Relaxed structures: MgCN2

Biaxial strain was applied to MgCN2 in the (11-20) plane. Positive strain is tensile. The atoms and the rest of the lattice relaxed, so that the only stress is the imposed one.

MgCN2 (R-3m), relaxed in optB86b-vdW (VASP):
{"group": "R-3m", "cell": {"a": 3.259, "c": 14.201}, "sites": [["C", "3b", 0, 0, 0.5], ["Mg", "3a", 0, 0, 0], ["N", "6c", 0, 0, 0.4132]]}

MgCN2 (R-3m), -1% biaxial strain in the (11-20) plane, relaxed in r2SCAN (VASP):
{"group": "C2/m", "cell": {"a": 5.582, "b": 3.278, "c": 5.02, "beta": 111.76}, "sites": [["C", "2d", 0, 0.5, 0.5], ["Mg", "2a", 0, 0, 0], ["N", "4i", 0.0872, 0.5, 0.7624]]}

MgCN2 (R-3m), -1% biaxial strain in the (11-20) plane, relaxed in optB86b-vdW (VASP):
{"group": "C2/m", "cell": {"a": 5.589, "b": 3.283, "c": 5.043, "beta": 111.68}, "sites": [["C", "2d", 0, 0.5, 0.5], ["Mg", "2a", 0, 0, 0], ["N", "4i", 0.087, 0.5, 0.7625]]}

MgCN2 (R-3m), +1% biaxial strain in the (11-20) plane, relaxed in r2SCAN (VASP):
{"group": "C2/m", "cell": {"a": 5.695, "b": 3.234, "c": 5.121, "beta": 111.76}, "sites": [["C", "2d", 0, 0.5, 0.5], ["Mg", "2a", 0, 0, 0], ["N", "4i", 0.086, 0.5, 0.7581]]}

MgCN2 (R-3m), +1% biaxial strain in the (11-20) plane, relaxed in PBEsol (Quantum ESPRESSO):
{"group": "C2/m", "cell": {"a": 5.702, "b": 3.237, "c": 5.132, "beta": 111.74}, "sites": [["C", "2d", 0, 0.5, 0.5], ["Mg", "2a", 0, 0, 0], ["N", "4i", 0.0862, 0.5, 0.7586]]}

MgCN2 (R-3m), +1% biaxial strain in the (11-20) plane, relaxed in optB86b-vdW (VASP):
{"group": "C2/m", "cell": {"a": 5.702, "b": 3.238, "c": 5.145, "beta": 111.68}, "sites": [["C", "2d", 0, 0.5, 0.5], ["Mg", "2a", 0, 0, 0], ["N", "4i", 0.0861, 0.5, 0.7582]]}

MgCN2 (R-3m), +2% biaxial strain in the (11-20) plane, relaxed in r2SCAN (VASP):
{"group": "C2/m", "cell": {"a": 5.751, "b": 3.216, "c": 5.172, "beta": 111.76}, "sites": [["C", "2d", 0, 0.5, 0.5], ["Mg", "2a", 0, 0, 0], ["N", "4i", 0.0848, 0.5, 0.756]]}

MgCN2 (R-3m), +2% biaxial strain in the (11-20) plane, relaxed in PBEsol (Quantum ESPRESSO):
{"group": "C2/m", "cell": {"a": 5.758, "b": 3.217, "c": 5.183, "beta": 111.74}, "sites": [["C", "2d", 0, 0.5, 0.5], ["Mg", "2a", 0, 0, 0], ["N", "4i", 0.0851, 0.5, 0.7565]]}

MgCN2 (R-3m), +2% biaxial strain in the (11-20) plane, relaxed in optB86b-vdW (VASP):
{"group": "C2/m", "cell": {"a": 5.758, "b": 3.219, "c": 5.196, "beta": 111.68}, "sites": [["C", "2d", 0, 0.5, 0.5], ["Mg", "2a", 0, 0, 0], ["N", "4i", 0.0851, 0.5, 0.7561]]}

MgCN2 (R-3m), +2% biaxial strain in the (11-20) plane, other dimensions held, relaxed in r2SCAN (VASP):
{"group": "C2/m", "cell": {"a": 5.751, "b": 3.255, "c": 5.172, "beta": 111.76}, "sites": [["C", "2d", 0, 0.5, 0.5], ["Mg", "2a", 0, 0, 0], ["N", "4i", 0.0849, 0.5, 0.7562]]}

MgCN2 (R-3m), +2% biaxial strain in the (11-20) plane, other dimensions held, relaxed in PBEsol (Quantum ESPRESSO):
{"group": "C2/m", "cell": {"a": 5.758, "b": 3.259, "c": 5.183, "beta": 111.74}, "sites": [["C", "2d", 0, 0.5, 0.5], ["Mg", "2a", 0, 0, 0], ["N", "4i", 0.0852, 0.5, 0.7567]]}

MgCN2 (R-3m), +2% biaxial strain in the (11-20) plane, other dimensions held, relaxed in optB86b-vdW (VASP):
{"group": "C2/m", "cell": {"a": 5.758, "b": 3.259, "c": 5.196, "beta": 111.68}, "sites": [["C", "2d", 0, 0.5, 0.5], ["Mg", "2a", 0, 0, 0], ["N", "4i", 0.0851, 0.5, 0.7563]]}
